Monoclinic ScInC3N6 from first principles

ScInC3N6 was built from Y2C3N6 (C2/m) by replacing 50% of the Y by Sc in an ordered pattern, then replacing Y by In.

We optimised the atoms and lattice with plane-wave r2SCAN in VASP, keeping the symmetry. We then ran the hybrid HSE06 (VASP) on the result. For comparison we relaxed it with PBEsol (VASP) and the machine-learned potential PET-OMat-S.

Computing times, on virtual CPUs of a shared Intel Xeon server
Method | k-points | One run
r2SCAN (VASP) | 7×5×7 | 5.7 min on 2 CPUs
PBEsol (VASP) | 7×5×7 | 3.1 min on 1 CPU
HSE06 (VASP) | 4×3×4 | 6.5 min on 16 CPUs
HSE06+BSE (VASP) | 7×5×7 | 33 min on 16 CPUs
PET-OMat-S | n/a | under 1 s on 1 CPU
One run is the wall time to compute the 11-atom cell from scratch, at fixed geometry with those k-points, plus any analysis of its bands, orbitals and charges, which differs between methods. The time of a method with +BSE in its name includes its semilocal bands and screening, but not the run whose gap it borrows.

The formation energy's elemental references include diamond-cubic C. Optical values are for the mean permittivity over polarisations, from direct transitions, broadened by 0.1 eV or more, and lack excitons, local fields and phonons. They have a k-mesh of their own (10×8×10), which can leave them a few per cent off. For HSE06 they come from the transitions of r2SCAN, all moved by the difference between the direct gaps, which can jump by a few tenths of an eV where that gap changes its k-point or its bands. The onset of absorption is not the band gap. In tests on known crystals, it was typically 23% too low in PBEsol and 8% too low in r2SCAN, but 9% too high with the hybrid HSE06. In tests on transparent crystals, the index at 589 nm was typically 11% too high in PBEsol and 6% too high in r2SCAN, and 3 or 4% off with the hybrid HSE06.

The crystal is monoclinic (Cm). Its primitive cell in POSCAR format:
ScInC3N6
1.0
0 3.51 0
-0.3662 0 5.1701
6.9941 -1.755 0.1711
C N Sc In
3 6 1 1
Direct
0.0058 0.0588 0.0116
0.3312 0.868 0.6624
0.6714 0.0806 0.3428
0.0034 0.3004 0.0068
0.0061 0.8274 0.0122
0.316 0.6284 0.6319
0.6829 0.3206 0.3658
0.3396 0.0995 0.6792
0.6651 0.8471 0.3302
0.1256 0.577 0.2512
0.853 0.3923 0.7059

Sc has 7 N at 2.16 to 2.66 Å; In has 6 N at 2.18 to 2.39 Å.

At 0 K, PET-OMat-S finds no imaginary vibration in a supercell of 44 atoms.

Property | r2SCAN | HSE06 | PBEsol | PET-OMat-S
Band gap (eV) | 1.85 | 2.59 | 1.49 | n/a
Formation energy (eV/atom) | −0.418 | n/a | −0.314 | −0.327
Volume per atom (Å³) | 11.56 | n/a | 11.17 | 12.04
Onset of strong absorption (10 per μm), in eV | 3.31 | 3.69 | 2.59 | n/a
Reflectance at 589 nm (%) | 18.7 | 15.5 | 23.4 | n/a
Refractive index at 589 nm | 2.53 | 2.30 | 2.85 | n/a

In r2SCAN the gap is indirect; the valence edge is mainly N p; the conduction edge is mainly In s, C p and N p. Excitons were added by the Bethe-Salpeter equation (HSE06+BSE, in VASP), on r2SCAN bands moved rigidly to the gap of HSE06. In tests, such excitons' binding energies lay 10 to 90% above those of published calculations. The ions are held still. In a polar crystal their screening weakens the real binding, at times severalfold if it is well under 1 eV. HSE06's gap is often 1 to 3 eV too narrow in a wide-gap crystal, and about 1 eV in a thin film, which puts the excitons too low by as much, and an index up to 15% too high. In HSE06+BSE, the lowest direct exciton's binding energy is 0.59 eV and the lowest bright exciton's energy is 2.56 eV. The binding energy counts from the smallest direct gap, and that exciton is dark or weak.